Crystal record: AsBi5 (Cm)

This crystal was modelled from AsP5 (Cm) by replacing P by Bi.

Method
We optimised the atoms and lattice with plane-wave r2SCAN+D3(BJ) in our DFT code, keeping the symmetry. For comparison we relaxed it with the hybrid HSE06+D3(BJ) (our DFT code) and rVV10 (our DFT code).

Computing times, on virtual CPUs of a shared AMD EPYC server
Method | k-points | One run
r2SCAN+D3(BJ) (our DFT code) | 11×11×11 | 2.2 min on 4 CPUs
r2SCAN+D3(BJ) (VASP) | 11×11×11 | not given
rVV10 (our DFT code) | 11×11×11 | 3.1 min on 2 CPUs
HSE06+D3(BJ) (our DFT code) | 10×10×10 | 2.4 min on 16 CPUs
One run is the wall time to compute the 6-atom cell from scratch, at fixed geometry with those k-points, plus any analysis of its bands, orbitals and charges, which differs between methods.

The cell's proportions changed by 28% as it relaxed. HSE06+D3(BJ) (our DFT code): In tests on layered crystals, this functional made a layer's own lattice about 1% too small, and put the layers about 3% too close. HSE06+D3(BJ) tends to make a metal's bands too wide and its moments too large, so a GGA is often nearer to measurement. The density of states is a broadened average over interpolated bands, and can be 20% or more from the value at the Fermi level itself.

Structure
The crystal is monoclinic (Cm). Its primitive cell in extended XYZ format, in Å:
6
Lattice="0 -4.327 0 -6.1769 2.1635 -0.5195 -1.5843 2.1635 -7.8404" pbc="T T T"
Bi -3.169 -2.163 -4.508
Bi -5.425 0 -7.309
Bi -6.221 0 -2.162
Bi -3.207 0 -2.372
Bi -6.1 2.163 -5.3
As -1.844 2.163 -7.691

Properties
Property | r2SCAN+D3(BJ) | HSE06+D3(BJ) | rVV10
Formation energy (eV/atom) | 0.066 | 0.077 | 0.074
Volume per atom (Å³) | 34.33 | 30.98 | 35.50
Density of states within 0.4 eV of E_F (states/eV per atom) | 0.17 | 0.22 | 0.31

It has no band gap in r2SCAN+D3(BJ), and the states at the Fermi level are mainly Bi p. It has none in HSE06+D3(BJ) either.

Stability
In r2SCAN+D3(BJ) it is unstable against its elements.